Relaxed structures: FeCoPtNi

In FeCoPtNi, every Fe atom was replaced by Mn, Cu, Ru or W. Each began in the structure of FeCoPtNi, and the atoms and the lattice relaxed within its symmetry.

CuCoPtNi (Pmmm), spin-polarized, relaxed in PBEsol (GPAW):
{"group": "Pmmm", "cell": {"a": 3.589, "b": 3.656, "c": 3.661}, "sites": [["Co", "1g", 0, 0.5, 0.5], ["Cu", "1a", 0, 0, 0], ["Ni", "1d", 0.5, 0, 0.5], ["Pt", "1f", 0.5, 0.5, 0]]}

RuCoPtNi (Pmmm), spin-polarized, relaxed in PBEsol (GPAW):
{"group": "Pmmm", "cell": {"a": 3.547, "b": 3.698, "c": 3.783}, "sites": [["Co", "1f", 0.5, 0.5, 0], ["Ni", "1d", 0.5, 0, 0.5], ["Pt", "1g", 0, 0.5, 0.5], ["Ru", "1a", 0, 0, 0]]}

WCoPtNi (Pmmm), unstable to distortion according to a learned potential, relaxed in PBEsol (GPAW):
{"group": "Pmmm", "cell": {"a": 3.529, "b": 3.722, "c": 3.864}, "sites": [["Co", "1f", 0.5, 0.5, 0], ["Ni", "1d", 0.5, 0, 0.5], ["Pt", "1g", 0, 0.5, 0.5], ["W", "1a", 0, 0, 0]]}

RuCoPtNi (Pmmm), held on the lattice of FeCoPtNi, spin-polarized, relaxed in PBEsol (GPAW):
{"group": "Pmmm", "cell": {"a": 3.591, "b": 3.615, "c": 3.695}, "sites": [["Co", "1f", 0.5, 0.5, 0], ["Ni", "1d", 0.5, 0, 0.5], ["Pt", "1g", 0, 0.5, 0.5], ["Ru", "1a", 0, 0, 0]]}
